Relaxed structures: Mg2CdZnO4

In Mg2CdZnO4, one O atom in 16 (next to 1 Cd, 1 Mg and 4 Zn) was replaced by P or Cl. All runs used one cell of 32 atoms, in which the atoms and the lattice relaxed.

P substituting for O (next to 1 Cd, 1 Mg and 4 Zn) in Mg2CdZnO4 (P4mm), 1 in 16, relaxed in PBE (VASP):
{"group": "I4mm", "cell": {"a": 6.143, "c": 20.112}, "sites": [["Cd", "2a", 0, 0, 0.1111], ["Cd", "2a", 0, 0, 0.6065], ["Cd", "4b", 0, 0.5, 0.1382], ["Mg", "2a", 0, 0, 0.385], ["Mg", "2a", 0, 0, 0.8845], ["Mg", "4b", 0, 0.5, 0.3845], ["Mg", "8c", 0.2495, 0.2495, 0.9941], ["O", "2a", 0, 0, 0.4845], ["O", "2a", 0, 0, 0.7737], ["O", "2a", 0, 0, 0.9857], ["O", "4b", 0, 0.5, 0.262], ["O", "4b", 0, 0.5, 0.4838], ["O", "8c", 0.2475, 0.2475, 0.5989], ["O", "8c", 0.2497, 0.2497, 0.8786], ["P", "2a", 0, 0, 0.239], ["Zn", "8c", 0.2414, 0.2414, 0.7765]]}

Cl substituting for O (next to 1 Cd, 1 Mg and 4 Zn) in Mg2CdZnO4 (P4mm), 1 in 16, relaxed in PBE (VASP):
{"group": "I4mm", "cell": {"a": 6.116, "c": 20.679}, "sites": [["Cd", "2a", 0, 0, 0.1027], ["Cd", "2a", 0, 0, 0.6367], ["Cd", "4b", 0, 0.5, 0.1364], ["Cl", "2a", 0, 0, 0.2372], ["Mg", "2a", 0, 0, 0.3896], ["Mg", "2a", 0, 0, 0.8919], ["Mg", "4b", 0, 0.5, 0.385], ["Mg", "8c", 0.2436, 0.2436, 0.4997], ["O", "2a", 0, 0, 0.4842], ["O", "2a", 0, 0, 0.7548], ["O", "2a", 0, 0, 0.9868], ["O", "4b", 0, 0.5, 0.2676], ["O", "4b", 0, 0.5, 0.4828], ["O", "8c", 0.2449, 0.2449, 0.5995], ["O", "8c", 0.2496, 0.2496, 0.376], ["Zn", "8c", 0.2312, 0.2312, 0.7786]]}
